Relaxed structures: Sr2AuN

Films of Sr2AuN were cut with (010) or (110) faces. Each has the bulk's composition, and bare surfaces. The in-plane lattice was held at the bulk's, and all atoms relaxed.

The (010) surface of Sr2AuN (P21/m), 7.8 Å film, relaxed in PBEsol:
12
Lattice="9.5952 -0.018 0 -0.7216 3.644 0 0 0 18.1935" pbc="T T F"
Sr 3.646 2.601 6.455
Sr 6.967 3.255 6.497
N 5.654 1.104 6.583
Au 0.413 1.983 6.69
Sr 1.846 0.358 9.097
Sr 5.287 1.033 9.097
Au 8.44 1.627 9.097
N 3.197 2.515 9.097
Au 0.413 1.983 11.503
N 5.654 1.104 11.61
Sr 3.646 2.601 11.738
Sr 6.967 3.255 11.696

The (010) surface of Sr2AuN (P21/m), 7.8 Å film, relaxed in r2SCAN:
12
Lattice="9.7132 -0.0164 0 -0.7298 3.6822 0 0 0 18.1935" pbc="T T F"
Sr 3.706 2.631 6.432
Sr 7.044 3.289 6.465
N 5.728 1.117 6.563
Au 0.429 2.004 6.633
Sr 1.87 0.362 9.097
Sr 5.332 1.041 9.097
Au 8.531 1.648 9.097
N 3.225 2.54 9.097
N 5.728 1.117 11.631
Au 0.429 2.004 11.56
Sr 7.044 3.289 11.728
Sr 3.706 2.631 11.762

The (110) surface of Sr2AuN (P21/m), 8.9 Å film, relaxed in PBEsol:
24
Lattice="9.5952 -0.0103 0 -0.7216 6.3469 0 0 0 21.7237" pbc="T T F"
Sr 4.566 0.656 6.487
Sr 1.777 3.011 7.09
Au 0.878 6.1 7.408
N 5.416 6.06 7.867
N 3.746 2.289 8.098
Sr 7.508 5.118 8.57
Au 9.311 1.778 8.985
Sr 5.976 1.701 9.279
Sr 4.205 4.677 9.419
Au 0.917 4.409 9.797
Sr 2.614 1.162 10.014
N 6.386 3.925 10.519
N 4.634 0.392 11.205
Sr 8.406 3.155 11.71
Au -0.214 6.266 11.927
Sr 6.093 5.987 12.305
Sr 5.044 2.615 12.444
Au 1.709 2.539 12.739
Sr 2.791 5.546 13.153
N 7.274 2.028 13.625
N 4.883 4.604 13.857
Au -0.175 4.574 14.316
Sr 9.243 1.306 14.634
Sr 6.455 3.661 15.237

The (110) surface of Sr2AuN (P21/m), 8.9 Å film, relaxed in r2SCAN:
24
Lattice="9.7132 -0.0094 0 -0.7298 6.4246 0 0 0 21.7237" pbc="T T F"
Sr 4.763 0.655 6.416
Sr 1.804 2.888 7.037
Au 1.109 5.96 7.229
N 5.574 6.143 7.847
N 3.814 2.266 8.038
Sr 7.665 5.225 8.606
Au 9.369 1.887 9.055
Sr 6.049 1.713 9.281
Sr 4.313 4.713 9.35
Au 1.012 4.418 9.789
Sr 2.659 1.09 9.946
N 6.482 3.968 10.527
N 4.674 0.403 11.196
Sr 8.497 3.281 11.778
Au -0.299 6.387 11.935
Sr 5.107 2.658 12.442
Sr 6.113 6.083 12.373
Au 1.787 2.484 12.669
Sr 2.761 5.571 13.118
N 7.342 2.105 13.686
N 4.853 4.652 13.876
Au -0.396 4.845 14.495
Sr 9.352 1.483 14.687
Sr 6.393 3.716 15.308
